Relaxed structures from a DFT study of Fe on Si's site in Si3N4 (P63/m)

They can include metastable forms and reference structures, such as a clean host or a free molecule. Learned potentials proposed many of the starting structures, and made any amorphous part.

A periodic cell (FeN48Si35, net moment 4 μB), relaxed in DD-RSH-CAM:
84
Lattice="3.8028 -6.5866 5.8122 -7.6055 0 5.8122 -3.8028 -6.5866 -5.8122" pbc="T T T"
N -2.8 -8.753 -2.175
N -6.242 -6.413 -2.152
N -2.404 -4.607 -2.184
Si -4.016 -3.949 -2.157
N -1.109 -11.039 -0.879
Si -3.603 -9.281 -0.73
N -5.181 -8.564 -0.72
N -8.989 -6.816 -0.739
N -1.436 -6.773 -0.73
Si -6.204 -5.439 -0.722
Si -1.583 -5.041 -0.729
N -4.793 -4.429 -0.69
N -1.385 -1.96 -0.74
Fe -0.252 -10.576 0.728
N -7.601 -8.782 0.738
N -2.79 -8.769 0.73
N 0.025 -8.627 0.728
Si -6.014 -8.104 0.732
Si -8.981 -7.739 0.727
Si -1.465 -7.668 0.729
N -6.185 -6.382 0.736
N -2.405 -4.6 0.733
Si -3.995 -3.913 0.739
N -3.796 -2.198 0.706
Si -2.213 -1.505 0.721
Si -2.463 -12.039 2.214
Si -5.413 -11.668 2.177
N -3.834 -10.988 2.17
Si -3.604 -9.283 2.188
N -5.186 -8.56 2.188
N -8.984 -6.817 2.2
N -1.442 -6.774 2.188
Si -6.201 -5.433 2.183
Si 1.398 -5.4 2.18
Si -9.154 -5.087 2.179
Si -1.579 -5.043 2.187
N -7.569 -4.392 2.209
N -4.8 -4.418 2.182
N 0.009 -4.375 2.184
Si -7.38 -2.683 2.181
Si 0.207 -2.658 2.177
N -1.38 -1.964 2.177
N -1.106 -11.048 2.333
N -6.223 -11.217 3.636
Si -7.816 -10.522 3.615
N -2.795 -8.759 3.629
N -0.009 -8.801 3.552
Si -6.008 -8.097 3.643
Si 1.581 -8.109 3.613
Si -8.994 -7.753 3.646
Si -1.392 -7.751 3.625
N -6.184 -6.374 3.642
N 1.349 -6.402 3.594
N -2.421 -4.614 3.634
Si -4 -3.911 3.624
N -6.587 -2.171 3.632
N -3.799 -2.208 3.615
Si -2.217 -1.53 3.639
Si -5.174 -1.167 3.626
N -7.6 -8.788 3.726
Si -5.354 -11.676 5.084
N -3.768 -10.979 5.059
Si -3.579 -9.273 5.085
N -5.159 -8.539 5.089
N -1.41 -6.808 5.078
Si 1.342 -5.451 5.051
Si -6.209 -5.396 5.075
Si -1.604 -5.08 5.087
N -7.599 -4.375 5.091
N -4.812 -4.386 5.067
N -0.028 -4.402 5.087
Si -7.398 -2.657 5.082
N -6.101 -11.262 6.539
N -2.779 -8.771 6.538
Si -5.917 -8.016 6.536
Si -1.378 -7.752 6.534
N 1.396 -6.373 6.537
N -6.132 -6.32 6.53
N -2.441 -4.639 6.533
Si -4.005 -3.907 6.52
N -6.595 -2.157 6.537
N -5.16 -8.54 7.985
N -1.407 -6.805 7.984
N -4.807 -4.389 7.962

A periodic cell (FeN48Si35, charge -1, net moment 5 μB), relaxed in DD-RSH-CAM:
84
Lattice="3.8028 -6.5866 5.8122 -7.6055 0 5.8122 -3.8028 -6.5866 -5.8122" pbc="T T T"
N -2.794 -8.752 -2.178
N -2.407 -4.601 -2.187
N -6.244 -6.414 -2.149
N -1.107 -11.032 -0.889
Si -3.586 -9.275 -0.724
N -5.174 -8.562 -0.721
N -8.994 -6.813 -0.739
N -1.441 -6.772 -0.736
Si -6.206 -5.437 -0.719
Si -1.586 -5.053 -0.735
N -4.792 -4.44 -0.676
N -1.379 -1.956 -0.734
Fe -0.253 -10.503 0.728
N -7.598 -8.781 0.715
N -2.778 -8.764 0.728
N 0.019 -8.622 0.731
Si -6.009 -8.107 0.731
Si -8.979 -7.738 0.727
Si -1.382 -7.706 0.728
N -6.189 -6.384 0.739
N -2.4 -4.597 0.732
Si -3.991 -3.914 0.745
N -3.797 -2.196 0.731
Si -2.212 -1.503 0.724
Si -2.451 -12.032 2.216
Si -5.408 -11.662 2.179
N -3.829 -10.986 2.17
Si -3.589 -9.275 2.179
N -5.175 -8.558 2.183
N -8.99 -6.811 2.193
N -1.45 -6.774 2.193
Si -6.205 -5.433 2.187
Si 1.396 -5.417 2.172
Si -9.163 -5.08 2.174
Si -1.58 -5.056 2.187
N -7.571 -4.392 2.209
N -4.797 -4.423 2.186
N 0.009 -4.379 2.183
Si -7.396 -2.678 2.181
Si 0.212 -2.664 2.18
N -1.375 -1.96 2.179
N -1.103 -11.042 2.343
N -6.224 -11.213 3.633
Si -7.823 -10.514 3.604
N -7.6 -8.791 3.629
N -2.793 -8.756 3.631
N -0.012 -8.803 3.648
Si -6.013 -8.111 3.641
Si 1.573 -8.12 3.614
Si -8.981 -7.751 3.643
Si -1.383 -7.749 3.626
N -6.183 -6.381 3.639
N 1.349 -6.408 3.595
N -2.419 -4.608 3.637
Si -4 -3.912 3.627
N -6.585 -2.171 3.631
N -3.799 -2.207 3.617
Si -2.214 -1.531 3.641
Si -5.175 -1.164 3.626
Si -0.218 -10.526 3.666
Si 1.354 -5.445 5.046
Si -5.361 -11.669 5.086
N -3.77 -10.98 5.059
Si -3.592 -9.266 5.082
N -5.165 -8.545 5.089
N -1.418 -6.802 5.085
Si -6.212 -5.412 5.079
Si -1.6 -5.077 5.088
N -7.598 -4.379 5.089
N -4.814 -4.392 5.065
N -0.024 -4.399 5.087
Si -7.399 -2.662 5.082
N -6.106 -11.255 6.536
N -2.783 -8.771 6.538
Si -6.01 -8.06 6.535
Si -1.381 -7.752 6.535
N 1.397 -6.369 6.537
N -6.137 -6.33 6.527
N -2.437 -4.631 6.534
Si -4.008 -3.908 6.518
N -6.591 -2.162 6.536
N -5.167 -8.545 7.985
N -1.414 -6.802 7.985
N -4.812 -4.399 7.951

A periodic cell (FeN48Si35, charge -2, net moment 4 μB), relaxed in DD-RSH-CAM:
84
Lattice="3.8028 -6.5866 5.8122 -7.6055 0 5.8122 -3.8028 -6.5866 -5.8122" pbc="T T T"
N -2.8 -8.743 -2.178
N -2.395 -4.589 -2.185
N -6.264 -6.43 -2.143
Si -4.021 -3.948 -2.147
N -1.144 -11.04 -0.956
Si -3.581 -9.282 -0.722
N -5.174 -8.569 -0.721
N -8.985 -6.821 -0.748
N -1.459 -6.762 -0.739
Si -6.198 -5.438 -0.725
Si -1.583 -5.046 -0.74
N -4.778 -4.45 -0.66
N -1.379 -1.954 -0.736
Fe -0.29 -10.501 0.728
N -7.596 -8.78 0.708
N -2.791 -8.75 0.728
N 0.015 -8.557 0.737
Si -6.006 -8.107 0.732
Si -8.976 -7.729 0.727
Si -1.383 -7.698 0.73
N -6.185 -6.385 0.74
N -2.388 -4.587 0.736
Si -3.984 -3.917 0.748
N -3.797 -2.197 0.735
Si -2.212 -1.498 0.722
Si -2.445 -12.029 2.219
Si -5.41 -11.663 2.18
N -3.835 -10.989 2.16
Si -3.587 -9.281 2.177
N -5.176 -8.56 2.184
N -8.978 -6.817 2.202
N -1.475 -6.764 2.2
Si -6.202 -5.436 2.19
Si 1.408 -5.414 2.175
Si -9.163 -5.081 2.163
Si -1.573 -5.052 2.191
N -7.559 -4.394 2.22
N -4.788 -4.431 2.187
N 0.016 -4.376 2.185
Si -7.398 -2.682 2.18
Si 0.214 -2.66 2.18
N -1.376 -1.961 2.179
N -1.135 -11.057 2.41
N -6.218 -11.214 3.63
Si -7.823 -10.519 3.607
N -7.597 -8.79 3.624
N -2.8 -8.75 3.631
Si -6.013 -8.115 3.645
Si 1.564 -8.125 3.607
Si -8.978 -7.752 3.65
Si -1.385 -7.751 3.623
N -6.177 -6.382 3.643
N 1.328 -6.421 3.584
N -2.415 -4.601 3.64
Si -3.997 -3.916 3.625
N -6.585 -2.172 3.631
N -3.8 -2.215 3.609
Si -2.216 -1.535 3.643
Si -5.172 -1.167 3.623
N -0.018 -8.805 3.662
N -3.757 -10.981 5.048
Si 1.36 -5.442 5.038
Si -5.359 -11.67 5.095
Si -3.595 -9.27 5.08
N -5.163 -8.543 5.09
N -1.428 -6.805 5.085
Si -6.204 -5.41 5.083
Si -1.599 -5.079 5.09
N -7.591 -4.376 5.094
N -4.81 -4.387 5.06
N -0.031 -4.402 5.089
Si -7.399 -2.659 5.083
N -6.068 -11.285 6.535
N -2.781 -8.777 6.538
Si -6.023 -8.06 6.537
Si -1.383 -7.755 6.533
N 1.388 -6.371 6.534
N -6.109 -6.317 6.527
N -2.439 -4.634 6.531
Si -4.006 -3.906 6.514
N -6.59 -2.155 6.537
N -4.804 -4.393 7.938
N -5.162 -8.544 7.986
N -1.42 -6.806 7.982

A periodic cell (FeN48Si35, charge -3, net moment 3 μB), relaxed in DD-RSH-CAM:
84
Lattice="3.8028 -6.5866 5.8122 -7.6055 0 5.8122 -3.8028 -6.5866 -5.8122" pbc="T T T"
N -2.791 -8.736 -2.178
N -6.213 -6.42 -2.181
N -2.357 -4.606 -2.152
N -1.145 -10.984 -0.863
N -8.965 -6.827 -0.757
Si -6.151 -5.417 -0.757
N -4.734 -4.45 -0.761
Si -3.571 -9.273 -0.714
N -5.173 -8.574 -0.735
N -1.42 -6.781 -0.723
Si -1.564 -5.069 -0.722
N -1.363 -1.946 -0.731
N -7.579 -8.771 0.708
N -2.795 -8.731 0.713
Si -8.955 -7.721 0.729
Si -1.352 -7.744 0.733
N -6.158 -6.381 0.716
N -2.376 -4.594 0.738
Si -3.973 -3.931 0.674
N -3.789 -2.203 0.724
Si -2.208 -1.5 0.72
N 0.026 -8.622 0.758
Si -5.961 -8.117 0.751
Fe -0.244 -10.667 0.988
N -3.988 -11.052 2.137
N -4.777 -4.423 2.145
Si -2.583 -12.016 2.21
Si -3.412 -9.421 2.201
N -5.128 -8.595 2.182
N -8.97 -6.812 2.201
N -1.448 -6.77 2.197
Si -6.187 -5.435 2.17
Si 1.416 -5.412 2.175
Si -9.174 -5.068 2.178
Si -1.569 -5.065 2.189
N -7.55 -4.398 2.215
N 0.02 -4.377 2.19
Si -7.396 -2.688 2.184
Si 0.228 -2.662 2.184
N -1.368 -1.973 2.171
N -1.644 -10.651 2.424
Si -0.209 -10.496 3.434
N -6.272 -11.256 3.647
N -7.582 -8.781 3.624
Si -5.974 -8.132 3.619
Si 1.569 -8.11 3.612
Si -1.384 -7.739 3.637
N -6.151 -6.383 3.628
N 1.36 -6.396 3.6
N -2.418 -4.612 3.636
Si -3.996 -3.918 3.599
N -6.58 -2.188 3.64
N -3.791 -2.214 3.596
Si -2.204 -1.535 3.634
Si -5.175 -1.184 3.624
Si -7.846 -10.499 3.671
N -0.009 -8.765 3.67
N -2.835 -8.663 3.676
Si -8.959 -7.747 3.654
N -3.738 -10.978 5.012
N -4.82 -4.366 5.043
Si -5.341 -11.674 5.075
Si -3.601 -9.255 5.082
N -5.175 -8.557 5.1
N -1.41 -6.793 5.102
Si -6.192 -5.421 5.076
Si 1.375 -5.413 5.053
Si -1.607 -5.075 5.096
N -7.574 -4.386 5.113
N -0.039 -4.397 5.093
Si -7.39 -2.671 5.092
N -6.032 -11.288 6.515
N -2.78 -8.787 6.542
Si -6.039 -8.086 6.544
Si -1.382 -7.771 6.529
N 1.4 -6.369 6.546
N -6.093 -6.326 6.528
N -2.506 -4.673 6.515
Si -4.032 -3.888 6.516
N -6.573 -2.155 6.539
N -5.15 -8.537 7.996
N -1.452 -6.836 7.983
Si -1.724 -5.115 7.988
N -4.814 -4.366 7.965

A periodic cell (FeN48Si35, charge -4, net moment 2 μB), relaxed in DD-RSH-CAM:
84
Lattice="3.8028 -6.5866 5.8122 -7.6055 0 5.8122 -3.8028 -6.5866 -5.8122" pbc="T T T"
N -2.797 -8.732 -2.185
N -6.189 -6.393 -2.202
N -2.345 -4.584 -2.151
N -1.116 -11.035 -0.861
N -8.968 -6.819 -0.751
Si -6.162 -5.405 -0.783
Si -3.58 -9.262 -0.716
N -5.18 -8.565 -0.742
N -1.408 -6.787 -0.727
Si -1.557 -5.072 -0.73
N -4.728 -4.459 -0.75
N -1.358 -1.97 -0.74
N -7.578 -8.773 0.706
N -2.806 -8.72 0.706
Si -1.358 -7.757 0.734
Si -8.954 -7.723 0.729
N -6.163 -6.379 0.703
N -2.373 -4.604 0.734
Si -3.977 -3.953 0.686
N -3.81 -2.24 0.737
Si -2.238 -1.52 0.693
N -0.001 -8.673 0.779
Si -5.955 -8.119 0.756
Fe -0.377 -10.759 1.067
Si -2.353 -11.972 2.123
N -3.902 -11.086 2.083
Si -3.32 -9.462 2.235
N -5.126 -8.615 2.18
N -8.962 -6.813 2.201
N -1.439 -6.772 2.195
Si -6.193 -5.446 2.163
Si -9.186 -5.065 2.177
Si -1.563 -5.068 2.186
N -7.552 -4.401 2.211
N -4.776 -4.442 2.16
N 0.024 -4.374 2.174
Si -7.4 -2.688 2.186
Si 0.216 -2.654 2.178
N -1.379 -1.969 2.154
N -1.728 -10.417 2.568
Si -0.228 -10.452 3.459
N -6.24 -11.243 3.633
N -7.587 -8.795 3.627
Si -5.973 -8.15 3.608
Si 1.575 -8.104 3.616
Si -8.959 -7.755 3.649
N -6.153 -6.395 3.623
N 1.37 -6.393 3.571
N -2.41 -4.61 3.633
Si -3.987 -3.913 3.604
N -6.574 -2.194 3.641
N -3.788 -2.206 3.601
Si -2.202 -1.503 3.62
Si -5.173 -1.174 3.626
Si -7.829 -10.519 3.671
N -0.003 -8.73 3.712
N -2.893 -8.562 3.714
Si -1.397 -7.722 3.655
N -3.75 -10.961 5.024
Si 1.366 -5.436 5.041
N -4.807 -4.382 5.049
Si -5.356 -11.659 5.091
Si -3.615 -9.232 5.096
N -5.205 -8.575 5.107
N -1.421 -6.777 5.113
Si -6.184 -5.438 5.073
Si -1.592 -5.064 5.1
N -7.561 -4.396 5.113
N -0.028 -4.383 5.056
Si -7.386 -2.68 5.088
N 1.254 -6.443 6.45
N -6.074 -11.287 6.528
Si -6.068 -8.122 6.547
Si -1.372 -7.764 6.536
N -6.104 -6.35 6.521
N -2.479 -4.654 6.522
Si -4.014 -3.892 6.521
N -6.572 -2.159 6.536
N -2.787 -8.774 6.553
N -5.161 -8.549 7.996
N -1.466 -6.839 7.989
Si -6.187 -5.417 7.97
Si -1.645 -5.106 7.981
N -4.805 -4.381 7.96

A periodic cell (FeN48Si35, charge +1, net moment 3 μB), relaxed in DD-RSH-CAM:
84
Lattice="3.8028 -6.5866 5.8122 -7.6055 0 5.8122 -3.8028 -6.5866 -5.8122" pbc="T T T"
N -2.8 -8.761 -2.172
N -2.398 -4.604 -2.173
Si -4.016 -3.95 -2.153
N -6.247 -6.409 -2.15
N -1.08 -11.068 -0.867
Si -3.607 -9.284 -0.728
N -5.181 -8.563 -0.719
N -9.017 -6.812 -0.731
N -1.439 -6.772 -0.731
Si -6.192 -5.443 -0.719
Si -1.579 -5.039 -0.711
N -4.794 -4.428 -0.689
N -1.392 -1.965 -0.742
Fe -0.299 -10.517 0.728
N -7.598 -8.778 0.742
N -2.78 -8.778 0.729
N 0.025 -8.609 0.728
Si -6.009 -8.105 0.731
Si -8.984 -7.759 0.727
Si -1.475 -7.655 0.733
N -6.19 -6.38 0.738
N -2.407 -4.6 0.738
Si -3.994 -3.909 0.742
N -3.801 -2.197 0.704
Si -2.216 -1.512 0.723
Si -2.462 -12.05 2.208
Si -5.406 -11.666 2.157
N -3.826 -10.988 2.173
Si -3.607 -9.281 2.185
N -5.188 -8.56 2.19
N -9.01 -6.816 2.194
N -1.444 -6.771 2.192
Si -6.186 -5.435 2.184
Si 1.397 -5.397 2.182
Si -1.58 -5.039 2.193
N -7.57 -4.389 2.199
N -4.801 -4.413 2.183
N 0.009 -4.377 2.183
Si -7.379 -2.672 2.182
Si 0.201 -2.661 2.18
N -1.383 -1.962 2.18
N -1.078 -11.078 2.32
Si -9.112 -5.108 2.255
N -0.014 -8.806 3.544
N -6.214 -11.207 3.623
Si -7.816 -10.522 3.61
N -2.793 -8.763 3.626
Si -6.011 -8.097 3.642
Si 1.577 -8.113 3.613
Si -1.393 -7.748 3.627
N -6.188 -6.374 3.641
N 1.354 -6.406 3.593
N -2.42 -4.607 3.635
Si -3.998 -3.906 3.626
N -6.594 -2.166 3.632
N -3.806 -2.199 3.622
Si -2.218 -1.53 3.641
Si -5.183 -1.169 3.616
N -7.606 -8.786 3.727
Si -9.006 -7.761 3.654
Si -5.312 -11.696 5.007
N -3.769 -10.975 5.071
Si -3.576 -9.26 5.081
N -5.172 -8.559 5.095
N -1.411 -6.806 5.077
Si 1.343 -5.461 5.053
Si -6.205 -5.39 5.073
Si -1.602 -5.078 5.082
N -7.598 -4.375 5.087
N -4.812 -4.382 5.066
N -0.02 -4.404 5.087
Si -7.406 -2.657 5.083
N -6.083 -11.266 6.538
N -2.785 -8.769 6.537
Si -5.915 -7.994 6.535
Si -1.378 -7.75 6.53
N 1.392 -6.38 6.536
N -6.125 -6.31 6.529
N -2.437 -4.63 6.527
Si -4.005 -3.906 6.519
N -6.601 -2.158 6.538
N -5.176 -8.566 7.974
N -1.412 -6.802 7.981
N -4.806 -4.388 7.964

A periodic cell (FeN48Si35, charge +2, net moment 2 μB), relaxed in HSE06:
84
Lattice="3.8028 -6.5866 5.8122 -7.6055 0 5.8122 -3.8028 -6.5866 -5.8122" pbc="T T T"
N -2.789 -8.753 -2.167
N -6.248 -6.401 -2.169
N -2.403 -4.596 -2.17
Si -4.009 -3.944 -2.152
N -1.044 -11.057 -0.843
Si -3.603 -9.206 -0.726
N -5.186 -8.552 -0.723
N -9.026 -6.811 -0.732
N -1.43 -6.765 -0.729
Si -6.204 -5.446 -0.726
Si -1.587 -5.036 -0.708
N -4.802 -4.435 -0.699
N -1.383 -1.982 -0.737
Fe -0.241 -10.511 0.73
N -7.604 -8.776 0.742
N -2.779 -8.763 0.725
N 0.018 -8.646 0.728
Si -6.021 -8.097 0.731
Si -8.987 -7.748 0.729
Si -1.45 -7.659 0.729
N -6.205 -6.376 0.734
N -2.406 -4.591 0.747
Si -4.004 -3.916 0.739
N -3.803 -2.203 0.701
Si -2.212 -1.541 0.72
N -3.813 -10.988 2.062
Si -2.435 -12.06 2.186
Si -3.606 -9.257 2.172
N -5.187 -8.556 2.182
N -9.013 -6.81 2.193
N -1.435 -6.773 2.193
Si -6.202 -5.437 2.185
Si 1.409 -5.415 2.193
Si -9.141 -5.097 2.238
Si -1.599 -5.049 2.2
N -7.585 -4.389 2.197
N -4.812 -4.417 2.181
Si -7.379 -2.674 2.182
Si 0.207 -2.647 2.189
N -1.382 -1.974 2.183
N -1.055 -11.064 2.289
N 0.008 -4.381 2.286
N -6.204 -11.194 3.611
Si -7.798 -10.505 3.605
N -2.788 -8.776 3.617
N -0.011 -8.802 3.552
Si -6.002 -8.091 3.64
Si 1.587 -8.131 3.621
Si -1.391 -7.753 3.622
N -6.197 -6.374 3.644
N 1.373 -6.413 3.608
N -2.435 -4.606 3.641
Si -4.024 -3.903 3.628
N -6.592 -2.174 3.634
N -3.81 -2.199 3.621
Si -2.228 -1.528 3.632
Si -5.189 -1.166 3.62
N -7.599 -8.778 3.719
Si -8.99 -7.742 3.652
Si -5.338 -11.689 5.021
N -3.78 -10.974 5.036
Si -3.581 -9.257 5.078
N -5.168 -8.549 5.091
N -1.416 -6.813 5.078
Si 1.417 -5.501 5.064
Si -6.214 -5.401 5.08
Si -1.663 -5.112 5.082
N -7.602 -4.38 5.121
N -4.825 -4.385 5.072
N -0.01 -4.406 5.097
Si -7.394 -2.664 5.089
N -6.09 -11.215 6.535
N -2.782 -8.778 6.534
Si -5.925 -8.021 6.541
Si -1.379 -7.759 6.535
N 1.407 -6.4 6.531
N -6.15 -6.326 6.54
N -2.447 -4.627 6.524
Si -4.024 -3.899 6.52
N -6.594 -2.168 6.548
N -5.171 -8.565 7.984
N -1.41 -6.801 7.979
Si -1.614 -5.088 7.962
N -4.811 -4.387 7.974
